Relaxed structures: Pb4SnSSe4

Films of Pb4SnSSe4 were cut with (100) or (110) faces. Each has the bulk's composition, and bare surfaces. Indices refer to the conventional cell of the ordered crystal (C2/m). The in-plane lattice was held at the bulk's, and all atoms relaxed.

Pb4SnSSe4 (C2/m), relaxed in HSE06:
{"group": "C2/m", "cell": {"a": 14.309, "b": 4.312, "c": 10.57, "beta": 119.51}, "sites": [["Pb", "4i", 0.0976, 0.5, 0.9041], ["Pb", "4i", 0.1968, 0, 0.2963], ["S", "2a", 0, 0, 0], ["Se", "4i", 0.0991, 0.5, 0.404], ["Se", "4i", 0.1965, 0, 0.798], ["Sn", "2c", 0, 0, 0.5]]}

The (100) surface of Pb4SnSSe4 (C2/m), 12.3 Å film, relaxed in HSE06:
20
Lattice="10.5691 0 0 0 4.3126 0 0 0 23.9846" pbc="T T F"
Se 10.529 2.156 6.361
Pb 5.005 2.156 6.705
Pb 1.496 0 7.393
Se 6.677 0 7.402
Sn 8.956 2.156 8.574
S 3.598 2.156 9.05
Se 10.468 0 9.803
Pb 5.212 0 10.109
Pb 1.872 2.156 11.361
Se 7.175 2.156 11.428
Se 3.395 0 12.557
Pb 8.698 0 12.623
Pb 5.357 2.156 13.876
Se 0.102 2.156 14.182
S 6.972 0 14.935
Sn 1.614 0 15.411
Se 3.893 2.156 16.582
Pb 9.074 2.156 16.592
Pb 5.565 0 17.279
Se 0.041 0 17.624

The (100) surface of Pb4SnSSe4 (C2/m), 12.3 Å film, relaxed in PBEsol:
20
Lattice="10.4449 0 0 0 4.262 0 0 0 23.9846" pbc="T T F"
Se 10.421 2.131 6.479
Pb 5.046 2.131 6.823
Pb 1.543 0 7.505
Se 6.747 0 7.577
Sn 8.83 2.131 8.681
S 3.527 2.131 9.065
Se 10.388 0 9.948
Pb 5.145 0 10.184
Se 7.082 2.131 11.346
Pb 1.808 2.131 11.388
Se 3.363 0 12.639
Pb 8.638 0 12.597
Pb 5.301 2.131 13.8
Se 0.058 2.131 14.037
S 6.919 0 14.92
Sn 1.615 0 15.304
Se 3.698 2.131 16.408
Pb 8.902 2.131 16.48
Pb 5.4 0 17.162
Se 0.024 0 17.505

The (100) surface of Pb4SnSSe4 (C2/m), 12.3 Å film, relaxed in r2SCAN:
20
Lattice="10.5797 0 0 0 4.3163 0 0 0 23.9846" pbc="T T F"
Se 10.553 2.158 6.354
Pb 4.983 2.158 6.697
Pb 1.524 0 7.385
Se 6.668 0 7.391
Sn 8.972 2.158 8.561
S 3.587 2.158 9.058
Se 10.483 0 9.792
Pb 5.22 0 10.109
Pb 1.861 2.158 11.372
Se 7.183 2.158 11.423
Se 3.398 0 12.562
Pb 8.719 0 12.613
Pb 5.36 2.158 13.876
Se 0.098 2.158 14.192
S 6.994 0 14.927
Sn 1.609 0 15.424
Se 3.913 2.158 16.594
Pb 9.057 2.158 16.599
Pb 5.597 0 17.288
Se 0.028 0 17.631

The (110) surface of Pb4SnSSe4 (C2/m), 8.1 Å film, relaxed in HSE06:
20
Lattice="7.4719 0.0004 0 -2.4886 9.3201 0 0 0 20.267" pbc="T T F"
Se 3.853 5.948 6.545
Pb 1.064 1.269 6.68
Se -0.053 8.282 7.089
Pb 5.003 3.592 7.53
Sn 1.625 5.486 7.955
S 6.401 0.672 8.246
Se 2.505 2.831 8.7
Pb 5.101 7.45 8.683
Pb 1.431 9.308 9.458
Se -1.169 4.632 9.928
Se 2.42 6.684 10.339
Pb -0.181 2.008 10.809
Pb 3.621 3.867 11.584
Se -1.255 8.486 11.567
S 4.81 1.325 12.021
Sn -0.374 5.831 12.312
Pb 3.719 7.725 12.737
Se 1.304 3.034 13.178
Pb 2.675 0.727 13.587
Se 4.869 5.369 13.722

The (110) surface of Pb4SnSSe4 (C2/m), 8.1 Å film, relaxed in PBEsol:
20
Lattice="7.3849 0 0 -2.4602 9.2111 0 0 0 20.267" pbc="T T F"
Se 3.725 5.865 6.567
Pb 1.098 1.187 6.764
Se -0.013 8.033 7.19
Pb 4.873 3.49 7.545
Sn 1.484 5.492 8.005
S 6.283 0.685 8.233
Pb 4.97 7.306 8.717
Se 2.428 2.729 8.814
Pb 3.833 0 9.554
Se -1.15 4.617 9.847
Se 2.385 6.566 10.42
Pb -0.137 1.972 10.713
Pb 3.65 3.878 11.55
Se -1.193 8.455 11.453
S 4.797 1.287 12.034
Sn -0.249 5.692 12.262
Pb 3.747 7.694 12.722
Se 1.248 3.151 13.077
Pb 2.597 0.786 13.503
Se 4.895 5.319 13.7

The (110) surface of Pb4SnSSe4 (C2/m), 8.1 Å film, relaxed in r2SCAN:
20
Lattice="7.4794 0.0007 0 -2.4907 9.3289 0 0 0 20.267" pbc="T T F"
Se 3.862 5.949 6.537
Pb 1.061 1.303 6.679
Se -0.05 8.319 7.068
Pb 5.028 3.591 7.542
Sn 1.63 5.48 7.94
S 6.401 0.673 8.244
Se 2.513 2.841 8.713
Pb 5.119 7.46 8.667
Pb 1.429 9.315 9.452
Se -1.171 4.641 9.947
Se 2.424 6.686 10.32
Pb -0.177 2.013 10.815
Pb 3.613 3.868 11.6
Se -1.261 8.486 11.554
S 4.821 1.326 12.023
Sn -0.378 5.847 12.327
Pb 3.704 7.737 12.725
Se 1.302 3.008 13.199
Pb 2.682 0.695 13.588
Se 4.869 5.379 13.73
